Computed properties of Ru2Cu3Pt5Al4 (Amm2)

Ru2Cu3Pt5Al4 was derived from CoCu4Al2 (I4mm; itself made from Cu by substitution) by replacing Co by Ru, then replacing 62.5% of the Cu by Pt in an ordered pattern.

We optimised the atoms and lattice with plane-wave r2SCAN in our DFT code, keeping the symmetry. We then ran the hybrid HSE06 (our DFT code) on the result. For comparison we relaxed it with PBEsol (our DFT code).

Computing times, on virtual CPUs of a shared AMD EPYC server
Method | k-points | One run
r2SCAN (our DFT code) | 8×8×8 | 2.6 min on 2 CPUs
r2SCAN (VASP) | 8×8×8 | not given
PBEsol (our DFT code) | 8×8×8 | 3.4 min on 1 CPU
rMS-RPBEl (VASP) | 8×8×8 | not given
r2SCAN+SOC (our DFT code) | 8×8×8 | 2.5 min on 6 CPUs
HSE06 (our DFT code) | 8×8×8 | 2.1 min on 16 CPUs
HISS (our DFT code) | 8×8×8 | 2.7 min on 16 CPUs
One run is the wall time to compute the 14-atom cell from scratch, at fixed geometry with those k-points, plus any analysis of its bands, orbitals and charges, which differs between methods.

HSE06 tends to make a metal's bands too wide and its moments too large, so a GGA is often nearer to measurement. The density of states is a broadened average over interpolated bands, and can be 20% or more from the value at the Fermi level itself.

Property | Method and value
Formation energy (eV/atom) | r2SCAN gives −0.298, PBEsol gives −0.267
Volume per atom (Å³) | r2SCAN gives 14.07, PBEsol gives 13.93
Bulk modulus (GPa) | PBEsol gives 193
Density of states within 0.4 eV of E_F (states/eV per atom) | r2SCAN gives 0.62, HSE06 gives 0.39, PBEsol gives 0.67
Shear modulus (GPa) | PBEsol gives 52

It has no band gap in r2SCAN, and the states at the Fermi level are mainly Ru d and Pt d. It has none in HSE06 or HISS either.

At 0 K, PBEsol finds no imaginary vibration at the zone centre, though the machine-learned potential MACE-MPA-0 finds it unstable against strain. Its r2SCAN energy of mixing from RuCu4Al2 and RuPt4Al2 in the I4mm structure is −135 meV/atom.

The crystal is orthorhombic (Amm2). Its primitive cell in extended XYZ format, in Å:
14
Lattice="-2.7572 2.7572 0 -2.7565 -2.7565 0 1.3783 1.3783 12.9627" pbc="T T T"
Al 0 0 3.896
Al -2.757 0 3.889
Al -1.379 1.379 1.782
Al -1.378 -1.378 1.781
Ru 0 0 10.983
Ru -2.757 0 10.982
Pt 0 0 0.032
Pt -2.757 0 0.022
Pt -1.379 1.379 9.148
Pt -1.379 1.379 5.6
Pt -1.378 -1.378 5.597
Cu -1.378 -1.378 9.155
Cu 0 0 7.455
Cu -2.757 0 7.452